Relaxed structures: LuBi3O6

In LuBi3O6, one O atom in 24 (4-fold site) was replaced by S or Se. All runs used one cell of 40 atoms, in which the atoms and the lattice relaxed.

LuBi3O6 (R-3), relaxed in r2SCAN:
{"group": "R-3", "cell": {"a": 10.334, "c": 10.956}, "sites": [["Bi", "18f", 0.0492, 0.2569, 0.2058], ["Lu", "3a", 0, 0, 0], ["Lu", "3b", 0, 0, 0.5], ["O", "18f", 0.0212, 0.1738, 0.869], ["O", "18f", 0.0524, 0.2019, 0.392]]}

LuBi3O6 (R-3), relaxed in HSE06:
{"group": "R-3", "cell": {"a": 10.407, "c": 10.993}, "sites": [["Bi", "18f", 0.0518, 0.2543, 0.2076], ["Lu", "3a", 0, 0, 0], ["Lu", "3b", 0, 0, 0.5], ["O", "18f", 0.0188, 0.1705, 0.8669], ["O", "18f", 0.058, 0.2027, 0.3917]]}

LuBi3O6 (R-3), relaxed in HISS+SOC:
{"group": "R-3", "cell": {"a": 10.508, "c": 10.853}, "sites": [["Bi", "18f", 0.054, 0.2518, 0.208], ["Lu", "3a", 0, 0, 0], ["Lu", "3b", 0, 0, 0.5], ["O", "18f", 0.0158, 0.166, 0.8644], ["O", "18f", 0.0653, 0.2023, 0.3901]]}

S substituting for O (4-fold site) in LuBi3O6 (R-3), 1 in 24, relaxed in r2SCAN:
40
Lattice="5.1617 -3.1124 7.4996 -5.1987 -3.199 7.489 -0.0581 -5.9342 -7.3469" pbc="T T T"
O 1.572 -6.89 -2.958
O -0.57 -4.216 -3
O -1.394 -7.47 -2.906
Lu -0.045 -6.06 -1.75
O -2.089 -5.564 -0.918
O 1.172 -4.432 -0.764
O 0.304 -7.614 -0.297
O 1.365 -1.764 1.127
Bi 1.677 -3.995 1.308
Bi -2.788 -5.751 1.502
O 3.612 -9.134 1.682
Bi 0.714 -8.227 1.655
O -4.173 -8.135 1.959
Bi 4.2 -7.086 2.304
O 1.589 -6.316 2.352
Bi -1.682 -2.173 2.423
O -1.371 -4.568 2.543
Bi -2.672 -9.618 2.592
O -1.081 -7.442 2.558
Lu -0.072 -5.818 3.735
O 0.933 -4.222 4.793
Bi -4.411 -5.777 4.983
Bi 2.542 -2.844 5.097
Bi 1.661 -10.194 5.305
O 0.558 -7.396 5.289
O -1.605 -5.658 5.406
Bi -1.596 -7.796 5.953
O 4.494 -4.574 6.005
Bi 2.369 -6.696 6.156
Bi -1.019 -3.719 6.269
O -3.219 -2.926 6.311
S -0.727 -10.173 6.893
Lu -4.947 -3.479 7.562
O -1.529 -7.281 8.026
O 1.705 -6.8 8.158
O -0.619 -4.363 8.311
Lu -0.063 -6.254 9.369
O 0.57 -8.275 10.292
O -1.875 -6.091 10.611
O 1.459 -5.197 10.566

S substituting for O (4-fold site) in LuBi3O6 (R-3), 1 in 24, relaxed in PBEsol:
40
Lattice="5.0764 -3.0955 7.4715 -5.103 -3.1463 7.4689 -0.0314 -5.8784 -7.3273" pbc="T T T"
O -0.613 -4.125 -2.979
O -1.308 -7.441 -2.867
O 1.689 -6.592 -2.93
Lu -0.011 -5.983 -1.754
O -2.005 -5.547 -0.791
O 1.157 -4.361 -0.759
O 0.449 -7.624 -0.41
Lu 0.19 -0.263 0.111
O 1.131 -1.81 1.219
Bi 1.63 -3.963 1.371
Bi -2.591 -5.66 1.504
Bi 0.786 -8.3 1.57
O 3.498 -8.989 1.698
O -4.036 -7.997 1.854
Bi 4.099 -6.914 2.304
O 1.732 -6.39 2.436
O -1.002 -4.499 2.39
Bi -1.686 -2.105 2.398
O -1.025 -7.419 2.488
Bi -2.59 -9.466 2.551
Lu 0.023 -5.884 3.72
Bi -4.362 -5.559 5.015
O 1.007 -4.424 5.011
Bi 2.548 -2.815 5.132
O -1.68 -5.616 5.189
Bi 1.616 -10.097 5.337
O 0.568 -7.418 5.289
Bi -1.669 -7.745 5.922
O 4.189 -4.408 5.974
Bi 2.362 -6.596 6.133
Bi -0.969 -3.704 6.136
O -3.27 -3.035 6.2
S -0.771 -10.11 6.829
O -1.465 -7.2 7.987
O 1.789 -6.639 8.21
O -0.562 -4.322 8.207
Lu -0.056 -6.178 9.33
O 0.627 -8.103 10.345
O 1.338 -4.975 10.535
O -1.886 -6.064 10.55

S substituting for O (4-fold site) in LuBi3O6 (R-3), 1 in 24, relaxed in HSE06:
40
Lattice="5.2139 -3.1318 7.5521 -5.222 -3.1919 7.5325 -0.0495 -5.9626 -7.4011" pbc="T T T"
O 1.576 -6.975 -2.977
O -0.522 -4.26 -3.045
O -1.414 -7.482 -2.945
Lu -0.047 -6.096 -1.776
O -2.127 -5.585 -0.997
O 1.19 -4.469 -0.781
O 0.22 -7.634 -0.285
O 1.421 -1.741 1.147
Bi 1.698 -4.04 1.257
Bi -2.852 -5.733 1.534
O 3.732 -9.236 1.684
Bi 0.693 -8.153 1.663
O -4.179 -8.145 1.968
Bi 4.317 -7.214 2.301
O 1.485 -6.212 2.255
Bi -1.686 -2.176 2.46
Bi -2.671 -9.685 2.606
O -1.06 -7.454 2.611
O -1.486 -4.581 2.632
Lu -0.102 -5.784 3.767
O 0.963 -4.191 4.776
Bi -4.395 -5.856 4.986
Bi 2.556 -2.85 5.092
Bi 1.729 -10.256 5.338
O 0.598 -7.395 5.315
O -1.555 -5.683 5.513
Bi -1.509 -7.807 6.016
O 4.658 -4.672 6.041
Bi 2.397 -6.751 6.203
Bi -1.013 -3.726 6.362
O -3.166 -2.903 6.37
S -0.66 -10.207 6.967
Lu -4.93 -3.499 7.578
O -1.516 -7.307 8.081
O 1.709 -6.861 8.182
O -0.644 -4.351 8.39
Lu -0.041 -6.255 9.434
O 0.599 -8.322 10.336
O 1.518 -5.209 10.611
O -1.833 -6.019 10.691

S substituting for O (4-fold site) in LuBi3O6 (R-3), 1 in 24, relaxed in HISS+SOC:
40
Lattice="5.2015 -3.1377 7.5077 -5.2283 -3.1704 7.5127 -0.016 -5.9923 -7.3881" pbc="T T T"
O -1.425 -7.418 -3.012
O 1.542 -7.083 -2.989
O -0.483 -4.24 -2.971
Lu -0.025 -6.108 -1.783
O -2.157 -5.619 -1.096
O 1.253 -4.604 -0.734
O 0.105 -7.651 -0.276
Bi 1.667 -4.116 1.245
O 3.78 -9.359 1.566
Bi 0.675 -8.128 1.631
Bi -2.958 -5.734 1.55
O -4.226 -8.17 2.086
O 1.396 -6.143 2.111
Bi 4.266 -7.362 2.266
Bi -1.647 -2.195 2.435
Bi -2.69 -9.697 2.646
O -1 -7.469 2.612
O -1.658 -4.649 2.731
Lu -0.132 -5.787 3.752
O 1.11 -4.225 4.553
Bi -4.377 -5.833 4.878
Bi 2.567 -2.885 5.046
O 0.637 -7.399 5.247
Bi 1.778 -10.262 5.275
O -1.459 -5.723 5.594
O 4.772 -4.601 5.892
Bi -1.497 -7.805 6.039
Bi 2.383 -6.792 6.158
Bi -1.022 -3.706 6.361
O -3.077 -2.822 6.388
S -0.474 -10.095 7.136
Lu -4.888 -3.469 7.528
O -1.556 -7.306 8.085
O 1.641 -6.958 8.101
O -0.648 -4.315 8.312
O -3.756 -4.827 8.662
Lu -0.06 -6.218 9.377
O 0.527 -8.309 10.292
O 1.574 -5.21 10.449
O -1.752 -5.906 10.712

Se substituting for O (4-fold site) in LuBi3O6 (R-3), 1 in 24, relaxed in r2SCAN:
40
Lattice="5.1615 -3.1577 7.5766 -5.1721 -3.2696 7.5366 -0.0947 -5.9163 -7.3565" pbc="T T T"
O 1.515 -6.904 -2.96
O -0.649 -4.215 -2.948
O -1.422 -7.514 -2.845
Lu -0.06 -6.068 -1.697
O -2.119 -5.592 -0.894
O 1.159 -4.409 -0.758
O 0.284 -7.614 -0.245
O 1.388 -1.811 1.135
Bi 1.7 -3.953 1.317
Bi -2.812 -5.77 1.543
Bi 0.708 -8.364 1.669
O 3.609 -9.206 1.831
O -4.134 -8.238 2.007
Bi 4.06 -7.136 2.439
O -1.312 -4.647 2.52
Bi -1.653 -2.213 2.485
O -1.033 -7.556 2.636
O 1.719 -6.524 2.553
Bi -2.667 -9.637 2.669
Lu -0.027 -5.895 3.75
O 0.86 -4.224 4.804
Bi -4.427 -5.839 5.016
Bi 2.513 -2.891 5.084
Bi 1.631 -10.268 5.416
O 0.548 -7.414 5.395
O -1.612 -5.66 5.385
Bi -1.616 -7.776 5.97
O 4.487 -4.621 6.116
Bi 2.371 -6.763 6.263
Bi -1.009 -3.758 6.292
O -3.235 -2.985 6.336
Se -0.883 -10.254 7.011
Lu -4.9 -3.57 7.649
O -1.508 -7.238 8.032
O 1.728 -6.897 8.282
O -0.551 -4.419 8.355
Lu -0.044 -6.319 9.452
O 0.584 -8.315 10.422
O -1.89 -6.254 10.645
O 1.474 -5.243 10.657

Se substituting for O (4-fold site) in LuBi3O6 (R-3), 1 in 24, relaxed in PBEsol:
40
Lattice="5.1022 -3.143 7.5596 -5.0855 -3.1906 7.5277 -0.0512 -5.8715 -7.3616" pbc="T T T"
O 1.622 -6.717 -2.949
O -0.638 -4.156 -2.924
O -1.329 -7.498 -2.823
Lu -0.011 -6.016 -1.723
O -2.031 -5.568 -0.807
O 1.169 -4.368 -0.78
O 0.415 -7.629 -0.349
Lu 0.208 -0.303 0.138
O 1.217 -1.829 1.203
Bi 1.675 -3.974 1.35
Bi -2.63 -5.707 1.532
Bi 0.786 -8.333 1.617
O 3.543 -9.103 1.803
O -4.011 -8.084 1.924
Bi 4.085 -7.018 2.433
O -1.044 -4.558 2.417
O 1.771 -6.409 2.507
Bi -1.662 -2.168 2.458
Bi -2.565 -9.526 2.617
O -0.996 -7.465 2.559
Lu 0.047 -5.882 3.746
O 0.941 -4.331 4.984
Bi -4.36 -5.623 5.053
Bi 2.548 -2.853 5.126
O -1.651 -5.604 5.238
Bi 1.636 -10.177 5.418
O 0.584 -7.4 5.352
Bi -1.64 -7.711 5.934
O 4.251 -4.504 6.089
Bi 2.399 -6.682 6.238
Bi -0.962 -3.712 6.225
O -3.269 -3.042 6.261
Se -0.813 -10.117 7.022
O -1.439 -7.132 7.99
O 1.827 -6.74 8.319
O -0.496 -4.345 8.329
Lu -0.015 -6.246 9.416
O 0.632 -8.206 10.438
O -1.856 -6.171 10.612
O 1.39 -5.091 10.655
